Crystal record: Sr2HgGe (Pm-3m)

This crystal was built from Sr2HgGe (Fm-3m) by rearranging the Ge and Hg atoms into a pattern of space group Pm-3m.

How was it computed?
The geometry is from r2SCAN (VASP, 500 eV cutoff) under symmetry constraints. Values from PBEsol (GPAW) and the machine-learned potential PET-OMAD-S follow a separate relaxation.

Computing times, on virtual CPUs of a shared Intel Xeon server
Method | k-points | One run
r2SCAN (VASP) | 3×3×3 | not given
PBEsol (GPAW) | 3×3×3 | 2.8 min on 2 CPUs
revTPSS (VASP) | 3×3×3 | not given
TASK (VASP) | 3×3×3 | not given
HSE06 (VASP) | 2×2×2 | not given
HSEsol (VASP) | 2×2×2 | not given
PET-OMAD-S | n/a | under 1 s on 1 CPU
One run is the wall time to compute the 16-atom cell from scratch, at fixed geometry with those k-points, plus any analysis of its bands, orbitals and charges, which differs between methods.

Optical values are for the mean permittivity over polarisations, from direct transitions, broadened by 0.1 eV or more, and lack excitons, local fields and phonons. They have a k-mesh of their own (4×4×4), which can leave them a few per cent off. Free electrons have Gaussian fillings of 0.2 eV here, and an assumed damping of 0.1 eV. In tests on known metals, the reflectance of orange or red light was typically 5 points off, but up to 30 in coloured ones such as copper and gold. In tests on known crystals, the index and extinction at 193 nm were typically 0.1 off, and at times 0.6.

Where are the atoms?
Cubic, Pm-3m (No. 221), with a = 7.812 Å
Ge 3c (0, 1/2, 1/2), 1b (1/2, 1/2, 1/2)
Hg 1a (0, 0, 0), 3d (0, 0, 1/2)
Sr 8g (0.262, 0.262, 0.262)

What does the calculation predict?
Formation energy (eV/atom): r2SCAN gives −0.586, PBEsol gives −0.547, PET-OMAD-S gives −0.537
Volume per atom (Å³): r2SCAN gives 29.80, PBEsol gives 28.79, PET-OMAD-S gives 28.63
Reflectance at 589 nm (%): r2SCAN gives 48.6, PBEsol gives 53.4
Refractive index at 589 nm: r2SCAN gives 1.81, PBEsol gives 1.89
Extinction coefficient at 193 nm: r2SCAN gives 1.44, PBEsol gives 1.45
Bulk modulus (GPa): PBEsol gives 35, PET-OMAD-S gives 34

It has no band gap in r2SCAN. With 4×4×4 k-points in place of 3×3×3, r2SCAN gives a reflectance at 589 nm of 67.7%, a refractive index at 589 nm of 1.33 and an extinction coefficient at 193 nm of 1.72.

What is known of its stability?
At 0 K, PET-OMAD-S finds no imaginary vibration at the zone centre. In r2SCAN another ordering, of space group Fm-3m, lies 67 meV/atom lower.